Relaxed structures: LuGaAl2O6

One point defect at a time was put into LuGaAl2O6: O vacancy (site 1 of 2); Al vacancy (site 2 of 2); Al-on-Ga antisite. The perfect cell has 40 atoms. Its lattice was held, and the atoms relaxed.

LuGaAl2O6 (R3), relaxed in r2SCAN:
{"group": "R3", "cell": {"a": 5.064, "c": 13.368}, "sites": [["Al", "3a", 0, 0, 0.6448], ["Al", "3a", 0, 0, 0.8502], ["Ga", "3a", 0, 0, 0.1497], ["Lu", "3a", 0, 0, 0.3688], ["O", "9b", 0.0026, 0.3461, 0.9121], ["O", "9b", 0.033, 0.6197, 0.4167]]}

A neutral O vacancy (site 1 of 2) in LuGaAl2O6 (R3), 40-atom cell, relaxed in r2SCAN:
39
Lattice="0 5.8474 4.4561 -5.064 -2.9237 4.4561 5.064 -2.9237 4.4561" pbc="T T T"
Al 0.031 0.019 1.995
O 0.534 -1.331 3.305
O -1.399 0.183 3.335
O 0.906 1.108 3.353
Lu 2.536 -1.463 3.969
Lu -0.056 2.887 3.967
Lu -2.504 -1.493 4.162
Al 0.025 -0.025 4.736
O -3.406 -2.964 5.575
O 1.749 -2.903 5.612
O -0.802 -1.442 5.592
O 4.198 -1.41 5.63
O 1.692 -0.054 5.606
O -3.395 0.011 5.573
O -0.803 1.433 5.646
O 1.664 2.93 5.577
O -0.879 4.279 5.631
Al -2.59 1.498 6.343
Al 2.54 1.448 6.448
Al -0.006 -2.905 6.453
Ga 2.519 -1.495 6.905
Ga -0.032 2.926 6.9
Ga -2.39 -1.136 7.376
O -3.904 1.55 7.739
O 0.586 -4.241 7.763
O -1.384 -2.75 7.798
O 0.846 -1.756 7.78
O 3.024 0.136 7.786
O 1.131 1.691 7.774
O -1.675 2.413 7.803
O 3.435 2.559 7.806
Lu -0.046 0.07 8.412
Al 0.003 -2.904 9.181
Al 2.528 1.477 9.205
Al -2.611 1.494 9.269
O 1.612 0.057 10.046
O -0.795 -1.431 10.067
O -0.901 1.385 10.083
Ga 0.017 -0.003 11.373

A neutral O vacancy (site 1 of 2) in LuGaAl2O6 (R3), 40-atom cell, relaxed in PBE:
39
Lattice="0 5.9113 4.5157 -5.1193 -2.9556 4.5157 5.1193 -2.9556 4.5157" pbc="T T T"
Al 0.034 0.017 2.025
O 0.562 -1.342 3.333
O -1.414 0.16 3.372
O 0.898 1.123 3.403
Lu -0.055 2.92 4.047
Lu 2.564 -1.481 4.052
Lu -2.54 -1.5 4.262
Al 0.027 -0.027 4.806
O -3.457 -2.999 5.638
O -0.793 -1.468 5.647
O -3.439 0.031 5.627
O 1.697 2.953 5.629
O 1.767 -2.938 5.678
O 4.253 -1.433 5.7
O 1.715 -0.048 5.673
O -0.826 1.443 5.72
O -0.885 4.326 5.698
Al -2.63 1.519 6.417
Al -0.003 -2.932 6.537
Al 2.567 1.466 6.53
Ga 2.552 -1.516 7.012
Ga -0.046 2.959 7.013
Ga -2.413 -1.149 7.534
O -3.951 1.547 7.829
O 0.611 -4.282 7.854
O -1.394 -2.802 7.903
O 0.844 -1.764 7.87
O 3.073 0.145 7.881
O 1.143 1.698 7.864
O -1.716 2.443 7.901
O 3.459 2.596 7.904
Lu -0.034 0.073 8.55
Al -0.002 -2.933 9.307
Al 2.562 1.496 9.333
Al -2.638 1.515 9.403
O -0.814 -1.441 10.187
O 1.632 0.056 10.163
O -0.906 1.41 10.207
Ga 0.016 0.001 11.54

A neutral Al vacancy (site 2 of 2) in LuGaAl2O6 (R3), 40-atom cell, spin-polarized, relaxed in r2SCAN:
{"group": "R3", "cell": {"a": 10.128, "c": 13.368}, "sites": [["Al", "3a", 0, 0, 0.6515], ["Al", "9b", 0.003, 0.4956, 0.8499], ["Al", "9b", 0.1638, 0.828, 0.9764], ["Ga", "3a", 0, 0, 0.1517], ["Ga", "9b", 0.1737, 0.3493, 0.4833], ["Lu", "3a", 0, 0, 0.3721], ["Lu", "9b", 0.1652, 0.8237, 0.7033], ["O", "9b", 0.0049, 0.3227, 0.9088], ["O", "9b", 0.0432, 0.183, 0.0812], ["O", "9b", 0.0471, 0.6835, 0.0881], ["O", "9b", 0.1375, 0.6763, 0.5811], ["O", "9b", 0.1397, 0.4629, 0.0879], ["O", "9b", 0.159, 0.1578, 0.2462], ["O", "9b", 0.1611, 0.0308, 0.7298], ["O", "9b", 0.1708, 0.153, 0.5887]]}

A neutral Al vacancy (site 2 of 2) in LuGaAl2O6 (R3), 40-atom cell, spin-polarized, relaxed in PBE:
{"group": "R3", "cell": {"a": 10.239, "c": 13.547}, "sites": [["Al", "3a", 0, 0, 0.6514], ["Al", "9b", 0.0022, 0.4956, 0.8502], ["Al", "9b", 0.1637, 0.8274, 0.976], ["Ga", "3a", 0, 0, 0.1516], ["Ga", "9b", 0.1744, 0.3501, 0.4822], ["Lu", "3a", 0, 0, 0.3718], ["Lu", "9b", 0.1658, 0.8244, 0.7013], ["O", "9b", 0.0054, 0.3234, 0.9095], ["O", "9b", 0.0424, 0.1837, 0.0817], ["O", "9b", 0.0455, 0.6843, 0.088], ["O", "9b", 0.138, 0.6758, 0.5811], ["O", "9b", 0.1411, 0.4637, 0.0887], ["O", "9b", 0.1586, 0.1585, 0.2472], ["O", "9b", 0.1599, 0.0279, 0.7306], ["O", "9b", 0.1706, 0.1541, 0.5885]]}

A neutral Al-on-Ga antisite in LuGaAl2O6 (R3), 40-atom cell, relaxed in r2SCAN:
{"group": "R3", "cell": {"a": 10.128, "c": 13.368}, "sites": [["Al", "3a", 0, 0, 0.1524], ["Al", "3a", 0, 0, 0.6447], ["Al", "3a", 0, 0, 0.8496], ["Al", "9b", 0.0027, 0.5012, 0.85], ["Al", "9b", 0.1663, 0.8319, 0.9778], ["Ga", "9b", 0.1666, 0.8328, 0.483], ["Lu", "3a", 0, 0, 0.3718], ["Lu", "9b", 0.1668, 0.3366, 0.7025], ["O", "9b", 0.0059, 0.8377, 0.5781], ["O", "9b", 0.0069, 0.3395, 0.5788], ["O", "9b", 0.0397, 0.1768, 0.0854], ["O", "9b", 0.0398, 0.6831, 0.0824], ["O", "9b", 0.1414, 0.4574, 0.0831], ["O", "9b", 0.1499, 0.0222, 0.7498], ["O", "9b", 0.1608, 0.6676, 0.5783], ["O", "9b", 0.1617, 0.1552, 0.2446]]}

A neutral Al-on-Ga antisite in LuGaAl2O6 (R3), 40-atom cell, relaxed in PBE:
{"group": "R3", "cell": {"a": 10.239, "c": 13.547}, "sites": [["Al", "3a", 0, 0, 0.152], ["Al", "3a", 0, 0, 0.6441], ["Al", "3a", 0, 0, 0.8495], ["Al", "9b", 0.003, 0.5012, 0.8499], ["Al", "9b", 0.1663, 0.8316, 0.9772], ["Ga", "9b", 0.1664, 0.8325, 0.482], ["Lu", "3a", 0, 0, 0.3704], ["Lu", "9b", 0.1667, 0.3368, 0.7007], ["O", "9b", 0.0051, 0.8369, 0.5786], ["O", "9b", 0.0062, 0.339, 0.5794], ["O", "9b", 0.0382, 0.1767, 0.0863], ["O", "9b", 0.0389, 0.6842, 0.0828], ["O", "9b", 0.143, 0.4582, 0.0836], ["O", "9b", 0.1491, 0.0204, 0.7503], ["O", "9b", 0.1613, 0.1555, 0.2452], ["O", "9b", 0.1613, 0.6674, 0.5788]]}
